Crystal record: Re3Co3Pt2 (Amm2)

Re3Co3Pt2 was modelled from Re3Mn3Pt2 (Amm2; itself made from Mn3Pt by substitution) by replacing Mn by Co.

Method
PBEsol: plane-wave DFT (VASP), gave the structure
PET-OMat-S: machine-learned potential, relaxed for itself
LDA: plane-wave DFT (GPAW), at the PBEsol geometry

Computing times, on virtual CPUs of a shared server
Method | k-points | One run
PBEsol (VASP) | 9×8×8 | not given
LDA (GPAW) | 9×8×8 | 4.8 min on 8 CPUs
PET-OMat-S | n/a | under 1 s on 1 CPU
One run is the wall time to compute the 8-atom cell from scratch, at fixed geometry with those k-points, plus any analysis of its bands, orbitals and charges, which differs between methods.

The density of states is a broadened average over interpolated bands, and can be 20% or more from the value at the Fermi level itself. The spins were started parallel, and another order may lie lower.

Properties
Property | PBEsol | PET-OMat-S | LDA
Formation energy (eV/atom) | −0.047 | −0.038 | n/a
Spin moment per atom (μB) | 0.55 | n/a | 0.49
Volume per atom (Å³) | 13.20 | 13.65 | n/a
Bulk modulus (GPa) | n/a | 251 | n/a
Density of states at E_F (states/eV per atom) | 0.90 | n/a | 1.02

It has no band gap in PBEsol, and the states at the Fermi level are mainly Co d and Re d. In Quantum ESPRESSO, PBEsol gives a density of states at E_F of 0.82 states/eV per atom.

Stability
At 0 K, PET-OMat-S finds no imaginary vibration in a supercell of 64 atoms.

Structure
The crystal is orthorhombic (Amm2). Its primitive cell in extended XYZ format, in Å:
8
Lattice="4.2168 0 0 0 2.6968 4.6418 0 -2.6968 4.6418" pbc="T T T"
Co 2.108 0 7.8
Co 0 -1.422 3.862
Co 0 1.422 3.862
Re 2.108 1.395 5.344
Re 2.108 -1.395 5.344
Re 0 0 1.532
Pt 0 0 6.236
Pt 2.108 0 3.154